Crystal record: GdIr4In2Si4 (I-42m)

The starting structure is that of EuIn2Ir4Ge4 (I-42m), with Eu replaced by Gd, and Ge replaced by Si.

Method
VASP relaxed the atoms and the lattice in PBE+U, with PBE PAW potentials (Si, In_d, Gd, Ir), a 520 eV cutoff, Gaussian smearing of 0.1 eV, U = 6 eV on Gd f and 5×5×3 k-points along the computed cell's own vectors. The spins are collinear and spin–orbit coupling is left out, so no moment has an orbital part. An atom's moment is the part within a sphere round it, so the atoms' moments needn't add up to the cell's. In a test, a search of spin orders like the one below ended with antiparallel spins for three in four known antiferromagnets, and with parallel ones for seven in eight ferromagnets.

Computing times, on virtual CPUs of a shared Intel Xeon server
Method | k-points | Work | Runs | Total CPU time
PBE+U (VASP) | 5×5×3 | 1 cell of 22 atoms, relaxed | 8 | 16 h
A total includes any relaxation, mostly from another method's geometry, and further runs for band edges, spin states, other properties or references, whose cells and meshes can differ.

The PBE+U formation energy is against the pure elements, each relaxed by the same method, and has no fitted corrections. In a test on known compounds, such values lay typically 0.05 eV per atom from measured enthalpies, and over 0.18 in one case of ten. It doesn't show whether the crystal is stable against other compounds.

Structure
The crystal is tetragonal (I-42m). Its 22-atom cell in fractional coordinates:
a, b, c = 6.437, 6.437, 10.843 Å; α, β, γ = 98.73°, 81.27°, 114.74°
Si 0.9332 0.4218 0.9332
Si 0.7557 0.8893 0.7557
Si 0.9218 0.4332 0.5668
Si 0.3893 0.2557 0.7443
Si 0.4332 0.9218 0.4332
Si 0.2557 0.3893 0.2557
Si 0.4218 0.9332 0.0668
Si 0.8893 0.7557 0.2443
In 0.5 0.5 0
In 0.25 0.75 0.75
In 0 0 0.5
In 0.75 0.25 0.25
Gd 0 0 0
Gd 0.5 0.5 0.5
Ir 0.5629 0.1139 0.8861
Ir 0.0478 0.2755 0.7245
Ir 0.6139 0.0629 0.6139
Ir 0.7755 0.5478 0.7755
Ir 0.0629 0.6139 0.3861
Ir 0.5478 0.7755 0.2245
Ir 0.1139 0.5629 0.1139
Ir 0.2755 0.0478 0.2755

Spin moments in μB, in the same order of atoms:
PBE+U: 0.00 0.00 0.00 0.00 0.00 0.00 0.00 0.00 0.00 0.00 0.00 0.00 6.92 −6.92 −0.01 0.00 0.01 0.00 0.01 0.00 −0.01 0.00

Results
Property | Method and value
Net spin moment of the 22-atom cell | PBE+U gives 0.00 μB
Formation energy | PBE+U gives −0.659 eV/atom
Volume | PBE+U gives 18.25 Å³ per atom

In PBE+U the state given has antiparallel spins that cancel, and no gap or one of under 0.1 eV. Its spins started with sizes of 7 μB on Gd. The cell was doubled to hold this order. The crystal was first relaxed from a start with parallel spins, and two other patterns of signs were then tried at that geometry. The lower lay 2 meV per atom of Gd below the first state, so it was relaxed in its turn and is the one given. The first had parallel spins, with a net moment of 14.38 μB for this cell. So small a difference leaves the true order open. The relaxation kept the symmetry of the atoms and their starting spins. Any distortions of under 0.02 Å were then averaged out.